Relaxed structures: InGaSSe

Shear strain was applied to InGaSSe between [1-100] and [0001]. The strain is the decrease of the right angle between them, in hundredths of a radian. Indices refer to the conventional cell of the ordered crystal (P63mc). Only the atoms relaxed in the strained cells.

InGaSSe (P63mc), relaxed in HSE06+D3 (VASP):
{"group": "P6_3mc", "cell": {"a": 3.79, "c": 16.654}, "sites": [["Ga", "2b", "1/3", "2/3", 0.1652], ["In", "2b", "1/3", "2/3", 0.3227], ["S", "2b", "1/3", "2/3", 0.6066], ["Se", "2b", "1/3", "2/3", 0.9055]]}

InGaSSe (P63mc), relaxed in rVV10 (our DFT code):
{"group": "P6_3mc", "cell": {"a": 3.875, "c": 16.296}, "sites": [["Ga", "2b", "1/3", "2/3", 0.162], ["In", "2b", "1/3", "2/3", 0.3254], ["S", "2b", "1/3", "2/3", 0.6009], ["Se", "2b", "1/3", "2/3", 0.9118]]}

InGaSSe (P63mc), relaxed in vdW-DF (SIESTA):
{"group": "P6_3mc", "cell": {"a": 3.96, "c": 17.012}, "sites": [["Ga", "2b", "1/3", "2/3", 0.1646], ["In", "2b", "1/3", "2/3", 0.3236], ["S", "2b", "1/3", "2/3", 0.6051], ["Se", "2b", "1/3", "2/3", 0.9066]]}

InGaSSe (P63mc), +0.75% shear strain between [1-100] and [0001], relaxed in HSE06+D3 (VASP):
{"group": "Cm", "cell": {"a": 6.566, "b": 3.791, "c": 16.67, "beta": 90.43}, "sites": [["Ga", "2a", 0.1653, 0.5, 0.1652], ["Ga", "2a", 0.3312, 0, 0.6652], ["In", "2a", 0.1682, 0.5, 0.3226], ["In", "2a", 0.3347, 0, 0.8226], ["S", "2a", 0.1636, 0.5, 0.6068], ["S", "2a", 0.3309, 0, 0.1068], ["Se", "2a", 0.1696, 0.5, 0.9054], ["Se", "2a", 0.3365, 0, 0.4054]]}

InGaSSe (P63mc), +0.75% shear strain between [1-100] and [0001], relaxed in rVV10 (our DFT code):
{"group": "Cm", "cell": {"a": 6.712, "b": 3.875, "c": 16.296, "beta": 90.43}, "sites": [["Ga", "2a", 0.1653, 0.5, 0.162], ["Ga", "2a", 0.3325, 0, 0.662], ["In", "2a", 0.1673, 0.5, 0.3254], ["In", "2a", 0.3345, 0, 0.8254], ["S", "2a", 0.1648, 0.5, 0.6009], ["S", "2a", 0.3309, 0, 0.1009], ["Se", "2a", 0.1693, 0.5, 0.9118], ["Se", "2a", 0.3355, 0, 0.4118]]}

InGaSSe (P63mc), +0.75% shear strain between [1-100] and [0001], relaxed in r2SCAN+D3(BJ) (our DFT code):
{"group": "Cm", "cell": {"a": 6.561, "b": 3.788, "c": 16.343, "beta": 90.43}, "sites": [["Ga", "2a", 0.1654, 0.5, 0.1637], ["Ga", "2a", 0.3322, 0, 0.6637], ["In", "2a", 0.1675, 0.5, 0.3236], ["In", "2a", 0.3344, 0, 0.8236], ["S", "2a", 0.1645, 0.5, 0.604], ["S", "2a", 0.331, 0, 0.1039], ["Se", "2a", 0.1693, 0.5, 0.9087], ["Se", "2a", 0.3357, 0, 0.4087]]}

InGaSSe (P63mc), +1.5% shear strain between [1-100] and [0001], relaxed in HSE06+D3 (VASP):
{"group": "Cm", "cell": {"a": 6.566, "b": 3.791, "c": 16.67, "beta": 90.86}, "sites": [["Ga", "2a", 0.1623, 0.5, 0.1653], ["Ga", "2a", 0.3325, 0, 0.6652], ["In", "2a", 0.1675, 0.5, 0.3226], ["In", "2a", 0.3368, 0, 0.8225], ["S", "2a", 0.1636, 0.5, 0.6068], ["S", "2a", 0.3267, 0, 0.1069], ["Se", "2a", 0.1733, 0.5, 0.9053], ["Se", "2a", 0.3373, 0, 0.4054]]}

InGaSSe (P63mc), +1.5% shear strain between [1-100] and [0001], relaxed in rVV10 (our DFT code):
{"group": "Cm", "cell": {"a": 6.712, "b": 3.875, "c": 16.296, "beta": 90.86}, "sites": [["Ga", "2a", 0.1638, 0.5, 0.162], ["Ga", "2a", 0.3318, 0, 0.662], ["In", "2a", 0.1678, 0.5, 0.3254], ["In", "2a", 0.3357, 0, 0.8253], ["S", "2a", 0.163, 0.5, 0.6009], ["S", "2a", 0.3283, 0, 0.1009], ["Se", "2a", 0.1721, 0.5, 0.9117], ["Se", "2a", 0.3375, 0, 0.4118]]}

InGaSSe (P63mc), +1.5% shear strain between [1-100] and [0001], relaxed in r2SCAN+D3(BJ) (our DFT code):
{"group": "Cm", "cell": {"a": 6.561, "b": 3.788, "c": 16.343, "beta": 90.86}, "sites": [["Ga", "2a", 0.1634, 0.5, 0.1637], ["Ga", "2a", 0.332, 0, 0.6637], ["In", "2a", 0.1675, 0.5, 0.3236], ["In", "2a", 0.3362, 0, 0.8236], ["S", "2a", 0.1632, 0.5, 0.6039], ["S", "2a", 0.3279, 0, 0.104], ["Se", "2a", 0.1726, 0.5, 0.9087], ["Se", "2a", 0.3373, 0, 0.4087]]}

InGaSSe (P63mc), +2.25% shear strain between [1-100] and [0001], relaxed in HSE06+D3 (VASP):
{"group": "Cm", "cell": {"a": 6.566, "b": 3.791, "c": 16.671, "beta": 91.29}, "sites": [["Ga", "2a", 0.1609, 0.5, 0.1652], ["Ga", "2a", 0.33, 0, 0.6652], ["In", "2a", 0.1693, 0.5, 0.3227], ["In", "2a", 0.3384, 0, 0.8226], ["S", "2a", 0.1602, 0.5, 0.6067], ["S", "2a", 0.3244, 0, 0.1067], ["Se", "2a", 0.1763, 0.5, 0.9054], ["Se", "2a", 0.3406, 0, 0.4055]]}

InGaSSe (P63mc), +2.25% shear strain between [1-100] and [0001], relaxed in rVV10 (our DFT code):
{"group": "Cm", "cell": {"a": 6.713, "b": 3.875, "c": 16.297, "beta": 91.29}, "sites": [["Ga", "2a", 0.1613, 0.5, 0.162], ["Ga", "2a", 0.3319, 0, 0.662], ["In", "2a", 0.1677, 0.5, 0.3254], ["In", "2a", 0.3377, 0, 0.8253], ["S", "2a", 0.162, 0.5, 0.6009], ["S", "2a", 0.3248, 0, 0.101], ["Se", "2a", 0.1757, 0.5, 0.9117], ["Se", "2a", 0.3389, 0, 0.4118]]}

InGaSSe (P63mc), +2.25% shear strain between [1-100] and [0001], relaxed in r2SCAN+D3(BJ) (our DFT code):
{"group": "Cm", "cell": {"a": 6.562, "b": 3.788, "c": 16.344, "beta": 91.29}, "sites": [["Ga", "2a", 0.1615, 0.5, 0.1637], ["Ga", "2a", 0.3316, 0, 0.6637], ["In", "2a", 0.1679, 0.5, 0.3237], ["In", "2a", 0.3375, 0, 0.8236], ["S", "2a", 0.1617, 0.5, 0.6039], ["S", "2a", 0.325, 0, 0.104], ["Se", "2a", 0.1755, 0.5, 0.9087], ["Se", "2a", 0.3392, 0, 0.4088]]}

InGaSSe (P63mc), +2.25% shear strain between [1-100] and [0001], relaxed in vdW-DF (SIESTA):
{"group": "Cm", "cell": {"a": 6.86, "b": 3.96, "c": 17.013, "beta": 91.29}, "sites": [["Ga", "2a", 0.1602, 0.5, 0.1647], ["Ga", "2a", 0.3315, 0, 0.6646], ["In", "2a", 0.1677, 0.5, 0.3237], ["In", "2a", 0.3393, 0, 0.8236], ["S", "2a", 0.1616, 0.5, 0.605], ["S", "2a", 0.3237, 0, 0.1052], ["Se", "2a", 0.1772, 0.5, 0.9066], ["Se", "2a", 0.3389, 0, 0.4067]]}
